TaCuSi2 (P4/nmm)

TaCuSi2 was derived from HfCuSi2 (P4/nmm) by replacing Hf by Ta.

The geometry is from r2SCAN (our DFT code, 500 eV cutoff) under symmetry constraints. Values from the hybrid HSE06 (our DFT code), PBEsol (our DFT code) and the machine-learned potential PET-OMat-S follow a separate relaxation.

Computing times, on virtual CPUs of a shared AMD EPYC server
Method | k-points | One run
r2SCAN (our DFT code) | 11×11×5 | 53 s on 1 CPU
r2SCAN (GPAW) | 11×11×5 | not given
PBEsol (our DFT code) | 11×11×5 | 30 s on 1 CPU
MS-B86bl (VASP) | 11×11×5 | not given
r2SCAN+SOC (our DFT code) | 11×11×5 | 81 s on 1 CPU
HSE06 (our DFT code) | 9×9×4 | 44 s on 4 CPUs
PET-OMat-S | n/a | under 1 s on 1 CPU
One run is the wall time to compute the 8-atom cell from scratch, at fixed geometry with those k-points, plus any analysis of its bands, orbitals and charges, which differs between methods.

HSE06 tends to make a metal's bands too wide and its moments too large, so a GGA is often nearer to measurement. The density of states is a broadened average over interpolated bands, and can be 20% or more from the value at the Fermi level itself.

The crystal is tetragonal, P4/nmm (No. 129, origin choice 1), with a = 3.571 Å, c = 8.700 Å. Its sites are Si 2b (0, 0, 1/2), 2c (0, 1/2, 0.184); Cu 2a (0, 0, 0); Ta 2c (1/2, 0, 0.274).

At 0 K, r2SCAN finds no imaginary vibration at the zone centre.

Property | r2SCAN | HSE06 | PBEsol | PET-OMat-S
Formation energy (eV/atom) | −0.359 | −0.396 | −0.434 | −0.326
Volume per atom (Å³) | 13.87 | 13.92 | 13.72 | 14.27
Bulk modulus (GPa) | n/a | 180 | 184 | 161
Density of states at E_F (states/eV per atom) | 0.17 | 0.15 | 0.18 | n/a
Shear modulus (GPa) | n/a | 111 | 111 | 74
Debye temperature from elasticity (K) | n/a | 483 | 482 | 399
Highest phonon at Γ (cm⁻¹) | 384 | 386 | 386 | 358

It has no band gap in r2SCAN, and the states at the Fermi level are mainly Ta d. It has none in HSE06 either.